NaLiTiTeO6 (R3)

NaLiTiTeO6 was modelled from Na2TiTeO6 (R3) by replacing 50% of the Na by Li in an ordered pattern.

The geometry is from HSE06 (VASP, 520 eV cutoff) under symmetry constraints. Single-point runs followed with RPA@r2SCAN (VASP). Values from r2SCAN (VASP) follow a separate relaxation.

Computing times, on virtual CPUs of a shared AMD EPYC server
Method | k-points | One run
HSE06 (VASP) | 3×3×3 | not given
r2SCAN (VASP) | 6×6×6 | not given
LAK (VASP) | 6×6×6 | not given
rMS-RPBEl (VASP) | 6×6×6 | not given
PBE0 (VASP) | 3×3×3 | not given
RPA@r2SCAN (VASP) | n/a | not given
HSE06+BSE (VASP) | 6×6×6 | not given
PBEsol+DMFT (w2dynamics) | 8×8×8 | 10 min on 8 CPUs
One run is the wall time to compute the 10-atom cell from scratch, at fixed geometry with those k-points, plus any analysis of its bands, orbitals and charges, which differs between methods. Semilocal runs correct the energies, forces and stresses of HSE06 (VASP) for a coarse k-mesh, and a single run's time leaves them out. The time of a method with +BSE in its name includes its semilocal bands and screening, but not the run whose gap it borrows. The RPA's time for a cell covers about twenty starts of its program, on the primitive cell and several k-meshes, which count as one run. DMFT's k-points and times are for primitive cells, which can have fewer atoms, and one run covers its bands and all the iterations of its loop.

Spin-orbit coupling is left out of the properties listed below, though the crystal holds Te. The RPA's numerical error is about 5 meV per atom in a crystal with a clear gap and 15 in one without, or at times three times that, so it doesn't resolve smaller differences. The HSE06 k-mesh is coarse, which can put its gap about 0.05 eV off.

Method | Band gap (eV) | Formation energy (eV/atom) | Volume per atom (Å³) | Harmonic-mean hole mass (m_e)
HSE06 | 4.63 | −2.075 | 12.06 | n/a
r2SCAN | 3.29 | −2.208 | 11.64 | 3.70
RPA@r2SCAN | n/a | −2.128 | n/a | n/a

In HSE06 the gap is indirect. Dynamical mean-field theory (PBEsol+DMFT in w2dynamics; U = 4.6 eV and J = 0.57 eV on Ti d; a static U of 8 eV on O p and 2 eV on Te p) describes the paramagnet at 600 K. Such results depend on U and J, and a gap is typically 0.6 eV off. The paramagnet is an insulator, whose states are 1% Ti d just below the gap and 71% just above. It has a gap of about 4.5 eV and no large unscreened d moment. Excitons were added by the Bethe-Salpeter equation (HSE06+BSE, in VASP), on PBEsol bands moved rigidly to the gap of HSE06. In tests, such excitons' binding energies lay up to 35% above those of published calculations. The ions are held still. In a polar crystal their screening weakens the real binding, at times severalfold if it is well under 1 eV. The equation's k-mesh and limited bands can put its refractive index 5% off, or 10% near the absorption edge. HSE06's gap is often 1 to 3 eV too narrow in a wide-gap crystal, and about 1 eV in a thin film, which puts the excitons too low by as much, and an index up to 15% too high. In HSE06+BSE, the lowest direct exciton's binding energy is 1.11 eV, the lowest bright exciton's energy is 3.68 eV and the mean refractive index at 589 nm is 2.04. The binding energy counts from the smallest direct gap, and that exciton is bright.

At 0 K, the machine-learned potential MACE-MPA-0 finds no imaginary vibration in a supercell of 80 atoms. In RPA@r2SCAN (VASP), at the HSE06 geometry, this crystal's energy of mixing from Na2TiTeO6 and Li2TiTeO6 in the R3 structure is 8.9 meV/atom.

{"space_group": "R3 (No. 146, hexagonal axes)", "abc_angstrom": [5.161, 5.161, 15.683], "angles": [90, 90, 120], "sites": [["O", "9b", 0.3694, 0.0003, 0.0652], ["O", "9b", 0.624, 0.0143, 0.2013], ["Li", "3a", 0, 0, 0.0314], ["Na", "3a", 0, 0, 0.2796], ["Ti", "3a", 0, 0, 0.4792], ["Te", "3a", 0, 0, 0.7944]]}

Na has 6 O at 2.33 to 2.48 Å; Li has 3 O at 1.98 Å; Ti has 6 O at 1.88 to 2.07 Å.